Relaxed structures: Au4MnTe4

In Au4MnTe4, every Te atom was replaced by S or Se. Each began in the structure of Au4MnTe4, and the atoms and the lattice relaxed within its symmetry.

Au4MnTe4 (I-42m), spin-polarized, relaxed in AM05 (VASP):
{"group": "I-42m", "cell": {"a": 6.159, "c": 12.663}, "sites": [["Au", "4c", 0, 0.5, 0], ["Au", "4e", 0, 0, 0.2183], ["Mn", "2a", 0, 0, 0], ["Te", "8i", 0.2288, 0.2288, 0.6259]]}

Au4MnTe4 (I-42m), spin-polarized, relaxed in r2SCAN+rVV10 (our DFT code):
{"group": "I-42m", "cell": {"a": 6.154, "c": 12.819}, "sites": [["Au", "4c", 0, 0.5, 0], ["Au", "4e", 0, 0, 0.2135], ["Mn", "2a", 0, 0, 0], ["Te", "8i", 0.2243, 0.2243, 0.6271]]}

Au4MnS4 (I-42m), spin-polarized, unstable to distortion according to a learned potential, relaxed in PBEsol (our DFT code):
{"group": "I-42m", "cell": {"a": 5.754, "c": 11.072}, "sites": [["Au", "4c", 0, 0.5, 0], ["Au", "4e", 0, 0, 0.2595], ["Mn", "2a", 0, 0, 0], ["S", "8i", 0.2376, 0.2376, 0.1236]]}

Au4MnS4 (I-42m), spin-polarized, unstable to distortion according to a learned potential, relaxed in r2SCAN+rVV10 (our DFT code):
{"group": "I-42m", "cell": {"a": 5.722, "c": 11.491}, "sites": [["Au", "4c", 0, 0.5, 0], ["Au", "4e", 0, 0, 0.243], ["Mn", "2a", 0, 0, 0], ["S", "8i", 0.2469, 0.2469, 0.6253]]}

Au4MnS4 (I-42m), spin-polarized, unstable to distortion according to a learned potential, relaxed in HSE06 (our DFT code):
{"group": "I-42m", "cell": {"a": 5.783, "c": 11.552}, "sites": [["Au", "4c", 0, 0.5, 0], ["Au", "4e", 0, 0, 0.2452], ["Mn", "2a", 0, 0, 0], ["S", "8i", 0.2492, 0.2492, 0.625]]}

Au4MnSe4 (I-42m), spin-polarized, unstable to distortion according to a learned potential, relaxed in PBEsol (our DFT code):
{"group": "I-42m", "cell": {"a": 5.834, "c": 12.111}, "sites": [["Au", "4c", 0, 0.5, 0], ["Au", "4e", 0, 0, 0.2245], ["Mn", "2a", 0, 0, 0], ["Se", "8i", 0.2338, 0.2338, 0.6255]]}

Au4MnSe4 (I-42m), spin-polarized, unstable to distortion according to a learned potential, relaxed in AM05 (VASP):
{"group": "I-42m", "cell": {"a": 5.861, "c": 12.081}, "sites": [["Au", "4c", 0, 0.5, 0], ["Au", "4e", 0, 0, 0.2265], ["Mn", "2a", 0, 0, 0], ["Se", "8i", 0.2367, 0.2367, 0.6248]]}

Au4MnSe4 (I-42m), spin-polarized, unstable to distortion according to a learned potential, relaxed in r2SCAN+rVV10 (our DFT code):
{"group": "I-42m", "cell": {"a": 5.839, "c": 12.275}, "sites": [["Au", "4c", 0, 0.5, 0], ["Au", "4e", 0, 0, 0.2198], ["Mn", "2a", 0, 0, 0], ["Se", "8i", 0.2297, 0.2297, 0.6264]]}

Au4MnSe4 (I-42m), spin-polarized, unstable to distortion according to a learned potential, relaxed in HSE06 (our DFT code):
{"group": "I-42m", "cell": {"a": 5.942, "c": 12.238}, "sites": [["Au", "4c", 0, 0.5, 0], ["Au", "4e", 0, 0, 0.2268], ["Mn", "2a", 0, 0, 0], ["Se", "8i", 0.2369, 0.2369, 0.6254]]}

Au4MnSe4 (I-42m), held on the lattice of Au4MnTe4, spin-polarized, relaxed in r2SCAN (our DFT code):
{"group": "I-42m", "cell": {"a": 6.218, "c": 12.834}, "sites": [["Au", "4c", 0, 0.5, 0], ["Au", "4e", 0, 0, 0.2123], ["Mn", "2a", 0, 0, 0], ["Se", "8i", 0.2459, 0.2459, 0.6185]]}

Au4MnSe4 (I-42m), held on the lattice of Au4MnTe4, spin-polarized, relaxed in PBEsol (our DFT code):
{"group": "I-42m", "cell": {"a": 6.136, "c": 12.691}, "sites": [["Au", "4c", 0, 0.5, 0], ["Au", "4e", 0, 0, 0.2204], ["Mn", "2a", 0, 0, 0], ["Se", "8i", 0.2492, 0.2492, 0.1173]]}

Au4MnSe4 (I-42m), held on the lattice of Au4MnTe4, spin-polarized, relaxed in r2SCAN+rVV10 (our DFT code):
{"group": "I-42m", "cell": {"a": 6.154, "c": 12.817}, "sites": [["Au", "4c", 0, 0.5, 0], ["Au", "4e", 0, 0, 0.2135], ["Mn", "2a", 0, 0, 0], ["Se", "8i", 0.2425, 0.2425, 0.6202]]}

Au4MnSe4 (I-42m), held on the lattice of Au4MnTe4, spin-polarized, relaxed in HSE06 (our DFT code):
{"group": "I-42m", "cell": {"a": 6.233, "c": 12.85}, "sites": [["Au", "4c", 0, 0.5, 0], ["Au", "4e", 0, 0, 0.2152], ["Mn", "2a", 0, 0, 0], ["Se", "8i", 0.2484, 0.2484, 0.6183]]}
